Relaxed structures: CaF2

In CaF2, one F atom in 16 was replaced by O, S or Cl. All runs used one cell of 24 atoms, in which the atoms and the lattice relaxed.

CaF2 (Fm-3m), relaxed in PBE (Quantum ESPRESSO):
{"group": "Fm-3m", "cell": {"a": 5.509}, "sites": [["Ca", "4a", 0, 0, 0], ["F", "8c", 0.25, 0.25, 0.25]]}

O substituting for F in CaF2 (Fm-3m), 1 in 16, spin-polarized, relaxed in PBE (Quantum ESPRESSO):
{"group": "F-43m", "cell": {"a": 11.04}, "sites": [["Ca", "16e", 0.1243, 0.1243, 0.6243], ["Ca", "16e", 0.1248, 0.1248, 0.1248], ["F", "4a", 0, 0, 0], ["F", "4b", 0, 0, 0.5], ["F", "4c", 0.25, 0.25, 0.25], ["F", "24f", 0, 0, 0.2501], ["F", "24g", 0.0009, 0.25, 0.25], ["O", "4d", 0.25, 0.25, 0.75]]}

S substituting for F in CaF2 (Fm-3m), 1 in 16, spin-polarized, relaxed in PBE (Quantum ESPRESSO):
{"group": "I-4m2", "cell": {"a": 8.043, "c": 11.043}, "sites": [["Ca", "8i", 0, 0.2451, 0.374], ["Ca", "8i", 0, 0.2724, 0.8718], ["F", "2b", 0, 0, 0.5], ["F", "2c", 0, 0.5, 0.25], ["F", "2d", 0, 0.5, 0.75], ["F", "4e", 0, 0, 0.2444], ["F", "4f", 0, 0.5, 0.5002], ["F", "8g", 0.2348, 0.2348, 0.5], ["F", "8h", 0.2434, 0.2566, 0.75], ["S", "2a", 0, 0, 0]]}

Cl substituting for F in CaF2 (Fm-3m), 1 in 16, relaxed in PBE (Quantum ESPRESSO):
{"group": "F-43m", "cell": {"a": 11.234}, "sites": [["Ca", "16e", 0.1172, 0.1172, 0.6172], ["Ca", "16e", 0.1267, 0.1267, 0.1267], ["Cl", "4d", 0.25, 0.25, 0.75], ["F", "4a", 0, 0, 0], ["F", "4b", 0, 0, 0.5], ["F", "4c", 0.25, 0.25, 0.25], ["F", "24f", 0, 0, 0.2547], ["F", "24g", 0.0086, 0.25, 0.25]]}
